Relaxed structures: InGa3Se3S

Biaxial strain was applied to InGa3Se3S in the (0001) plane. Positive strain is tensile. Indices refer to the conventional cell of the ordered crystal (P3m1). The atoms and the rest of the lattice relaxed, so that the only stress is the imposed one.

InGa3Se3S (P3m1), relaxed in vdW-DF-cx (SIESTA):
{"group": "P3m1", "cell": {"a": 3.806, "c": 15.99}, "sites": [["Ga", "1a", 0, 0, 0.4186], ["Ga", "1a", 0, 0, 0.5722], ["Ga", "1b", "1/3", "2/3", 0.093], ["In", "1b", "1/3", "2/3", 0.9286], ["S", "1a", 0, 0, 0.1577], ["Se", "1a", 0, 0, 0.8389], ["Se", "1c", "2/3", "1/3", 0.3442], ["Se", "1c", "2/3", "1/3", 0.6467]]}

InGa3Se3S (P3m1), -1% biaxial strain in the (0001) plane, relaxed in r2SCAN+D3(BJ) (VASP):
{"group": "P3m1", "cell": {"a": 3.732, "c": 16.282}, "sites": [["Ga", "1a", 0, 0, 0.4215], ["Ga", "1a", 0, 0, 0.5705], ["Ga", "1b", "1/3", "2/3", 0.0906], ["In", "1b", "1/3", "2/3", 0.9303], ["S", "1a", 0, 0, 0.1524], ["Se", "1a", 0, 0, 0.8429], ["Se", "1c", "2/3", "1/3", 0.3497], ["Se", "1c", "2/3", "1/3", 0.6421]]}

InGa3Se3S (P3m1), -1% biaxial strain in the (0001) plane, relaxed in rev-vdW-DF2 (VASP):
{"group": "P3m1", "cell": {"a": 3.766, "c": 16.215}, "sites": [["Ga", "1a", 0, 0, 0.4201], ["Ga", "1a", 0, 0, 0.5711], ["Ga", "1b", "1/3", "2/3", 0.0919], ["In", "1b", "1/3", "2/3", 0.9297], ["S", "1a", 0, 0, 0.1551], ["Se", "1a", 0, 0, 0.8407], ["Se", "1c", "2/3", "1/3", 0.3466], ["Se", "1c", "2/3", "1/3", 0.6446]]}

InGa3Se3S (P3m1), -1% biaxial strain in the (0001) plane, relaxed in vdW-DF-cx (SIESTA):
{"group": "P3m1", "cell": {"a": 3.767, "c": 16.103}, "sites": [["Ga", "1a", 0, 0, 0.4192], ["Ga", "1a", 0, 0, 0.5715], ["Ga", "1b", "1/3", "2/3", 0.0925], ["In", "1b", "1/3", "2/3", 0.9293], ["S", "1a", 0, 0, 0.1578], ["Se", "1a", 0, 0, 0.8389], ["Se", "1c", "2/3", "1/3", 0.3442], ["Se", "1c", "2/3", "1/3", 0.6465]]}

InGa3Se3S (P3m1), +1% biaxial strain in the (0001) plane, relaxed in r2SCAN+D3(BJ) (VASP):
{"group": "P3m1", "cell": {"a": 3.808, "c": 16.063}, "sites": [["Ga", "1a", 0, 0, 0.4195], ["Ga", "1a", 0, 0, 0.5709], ["Ga", "1b", "1/3", "2/3", 0.0925], ["In", "1b", "1/3", "2/3", 0.9298], ["S", "1a", 0, 0, 0.153], ["Se", "1a", 0, 0, 0.8438], ["Se", "1c", "2/3", "1/3", 0.3491], ["Se", "1c", "2/3", "1/3", 0.6413]]}

InGa3Se3S (P3m1), +1% biaxial strain in the (0001) plane, relaxed in rev-vdW-DF2 (VASP):
{"group": "P3m1", "cell": {"a": 3.842, "c": 16.006}, "sites": [["Ga", "1a", 0, 0, 0.4192], ["Ga", "1a", 0, 0, 0.5725], ["Ga", "1b", "1/3", "2/3", 0.0928], ["In", "1b", "1/3", "2/3", 0.9283], ["S", "1a", 0, 0, 0.1547], ["Se", "1a", 0, 0, 0.8407], ["Se", "1c", "2/3", "1/3", 0.347], ["Se", "1c", "2/3", "1/3", 0.6448]]}

InGa3Se3S (P3m1), +1% biaxial strain in the (0001) plane, relaxed in vdW-DF-cx (SIESTA):
{"group": "P3m1", "cell": {"a": 3.844, "c": 15.867}, "sites": [["Ga", "1a", 0, 0, 0.4181], ["Ga", "1a", 0, 0, 0.5729], ["Ga", "1b", "1/3", "2/3", 0.0936], ["In", "1b", "1/3", "2/3", 0.9278], ["S", "1a", 0, 0, 0.1577], ["Se", "1a", 0, 0, 0.8388], ["Se", "1c", "2/3", "1/3", 0.3442], ["Se", "1c", "2/3", "1/3", 0.6469]]}

InGa3Se3S (P3m1), +2% biaxial strain in the (0001) plane, relaxed in r2SCAN+D3(BJ) (VASP):
{"group": "P3m1", "cell": {"a": 3.845, "c": 15.943}, "sites": [["Ga", "1a", 0, 0, 0.419], ["Ga", "1a", 0, 0, 0.5716], ["Ga", "1b", "1/3", "2/3", 0.0931], ["In", "1b", "1/3", "2/3", 0.9291], ["S", "1a", 0, 0, 0.1528], ["Se", "1a", 0, 0, 0.8438], ["Se", "1c", "2/3", "1/3", 0.3492], ["Se", "1c", "2/3", "1/3", 0.6415]]}

InGa3Se3S (P3m1), +2% biaxial strain in the (0001) plane, relaxed in rev-vdW-DF2 (VASP):
{"group": "P3m1", "cell": {"a": 3.88, "c": 15.892}, "sites": [["Ga", "1a", 0, 0, 0.4186], ["Ga", "1a", 0, 0, 0.5732], ["Ga", "1b", "1/3", "2/3", 0.0934], ["In", "1b", "1/3", "2/3", 0.9276], ["S", "1a", 0, 0, 0.1545], ["Se", "1a", 0, 0, 0.8408], ["Se", "1c", "2/3", "1/3", 0.347], ["Se", "1c", "2/3", "1/3", 0.6449]]}

InGa3Se3S (P3m1), +2% biaxial strain in the (0001) plane, relaxed in vdW-DF-cx (SIESTA):
{"group": "P3m1", "cell": {"a": 3.882, "c": 15.752}, "sites": [["Ga", "1a", 0, 0, 0.4176], ["Ga", "1a", 0, 0, 0.5737], ["Ga", "1b", "1/3", "2/3", 0.0941], ["In", "1b", "1/3", "2/3", 0.927], ["S", "1a", 0, 0, 0.1576], ["Se", "1a", 0, 0, 0.8386], ["Se", "1c", "2/3", "1/3", 0.3443], ["Se", "1c", "2/3", "1/3", 0.6472]]}

InGa3Se3S (P3m1), +2% biaxial strain in the (0001) plane, other dimensions held, relaxed in r2SCAN+D3(BJ) (VASP):
{"group": "P3m1", "cell": {"a": 3.845, "c": 16.193}, "sites": [["Ga", "1a", 0, 0, 0.4207], ["Ga", "1a", 0, 0, 0.5712], ["Ga", "1b", "1/3", "2/3", 0.0911], ["In", "1b", "1/3", "2/3", 0.9294], ["S", "1a", 0, 0, 0.1503], ["Se", "1a", 0, 0, 0.8453], ["Se", "1c", "2/3", "1/3", 0.3517], ["Se", "1c", "2/3", "1/3", 0.6402]]}

InGa3Se3S (P3m1), +2% biaxial strain in the (0001) plane, other dimensions held, relaxed in rev-vdW-DF2 (VASP):
{"group": "P3m1", "cell": {"a": 3.88, "c": 16.116}, "sites": [["Ga", "1a", 0, 0, 0.4196], ["Ga", "1a", 0, 0, 0.5723], ["Ga", "1b", "1/3", "2/3", 0.0922], ["In", "1b", "1/3", "2/3", 0.9284], ["S", "1a", 0, 0, 0.1528], ["Se", "1a", 0, 0, 0.8426], ["Se", "1c", "2/3", "1/3", 0.3488], ["Se", "1c", "2/3", "1/3", 0.6432]]}

InGa3Se3S (P3m1), +2% biaxial strain in the (0001) plane, other dimensions held, relaxed in vdW-DF-cx (SIESTA):
{"group": "P3m1", "cell": {"a": 3.882, "c": 15.991}, "sites": [["Ga", "1a", 0, 0, 0.4183], ["Ga", "1a", 0, 0, 0.5723], ["Ga", "1b", "1/3", "2/3", 0.0933], ["In", "1b", "1/3", "2/3", 0.9283], ["S", "1a", 0, 0, 0.1561], ["Se", "1a", 0, 0, 0.841], ["Se", "1c", "2/3", "1/3", 0.3457], ["Se", "1c", "2/3", "1/3", 0.6449]]}
